Li2CaOTe (P4/mmm)

This crystal was built from Li2CaOSe (P4/mmm) by replacing Se by Te.

Method
HSE06: hybrid DFT (VASP), gave the structure
r2SCAN: meta-GGA DFT (VASP), relaxed for itself
SevenNet-l3i5: machine-learned potential, relaxed for itself
MS-PBEl: meta-GGA DFT (VASP), relaxed for itself

Computing times, on virtual CPUs of a shared AMD EPYC server
Method | k-points | One run
HSE06 (VASP) | 6×6×5 | 6.5 min on 16 CPUs
r2SCAN (VASP) | 6×6×5 | 67 s on 1 CPU
MS-PBEl (VASP) | 6×6×5 | 97 s on 1 CPU
r2SCAN+D4 (VASP) | 6×6×5 | 2 min on 1 CPU
HSE12s (VASP) | 4×4×4 | 3.2 min on 16 CPUs
HSE06+BSE (VASP) | 6×6×6 | 10 min on 16 CPUs
SevenNet-l3i5 | n/a | under 1 s on 1 CPU
One run is the wall time to compute the 5-atom cell from scratch, at fixed geometry with those k-points, plus any analysis of its bands, orbitals and charges, which differs between methods. Semilocal runs correct the energies, forces and stresses of HSE06 (VASP) and HSE12s (VASP) for a coarse k-mesh, and a single run's time leaves them out. The time of a method with +BSE in its name includes its semilocal bands and screening, but not the run whose gap it borrows.

Spin-orbit coupling is left out of the properties listed below, though the crystal holds Te. MS-PBEl is a meta-GGA “made simple”, meant for molecules on metals. MS-PBEl typically makes a semiconductor's gap 0.7 eV too narrow.

Structure
The crystal is tetragonal, P4/mmm (No. 123), with a = 4.359 Å, c = 4.584 Å. Its sites are Li 2e (0, 1/2, 1/2); O 1b (0, 0, 1/2); Ca 1a (0, 0, 0); Te 1c (1/2, 1/2, 0). Ca has 2 O at 2.29 and 4 Te at 3.08 Å.

Stability
At 0 K, PBEsol in the program VASP finds no imaginary vibration at the zone centre.

Properties
Property | Method and value
Band gap (eV) | HSE06 gives 2.91, r2SCAN gives 2.38, MS-PBEl gives 2.33
Formation energy (eV/atom) | HSE06 gives −1.812, r2SCAN gives −1.919, SevenNet-l3i5 gives −1.698, MS-PBEl gives −1.708
Volume per atom (Å³) | HSE06 gives 17.42, r2SCAN gives 17.46, SevenNet-l3i5 gives 17.87, MS-PBEl gives 17.99
Bulk modulus (GPa) | SevenNet-l3i5 gives 52
Harmonic-mean electron mass (m_e) | r2SCAN gives 0.328, MS-PBEl gives 0.339
Harmonic-mean hole mass (m_e) | r2SCAN gives 0.63, MS-PBEl gives 0.63
Shear modulus (GPa) | SevenNet-l3i5 gives 30
Debye temperature from elasticity (K) | SevenNet-l3i5 gives 364
Highest TO phonon at Γ (cm⁻¹) | SevenNet-l3i5 gives 351

In HSE06 the gap is indirect; the valence edge is mainly Te p. Excitons were added by the Bethe-Salpeter equation (HSE06+BSE, in VASP), on r2SCAN bands moved rigidly to the gap of HSE06. The equation's k-mesh and limited bands can put its refractive index 5% off, or 10% near the absorption edge. HSE06's gap is often 1 to 3 eV too narrow in a wide-gap crystal, and about 1 eV in a thin film, which puts the excitons too low by as much, and an index up to 15% too high. In HSE06+BSE, the mean refractive index at 589 nm is 2.69.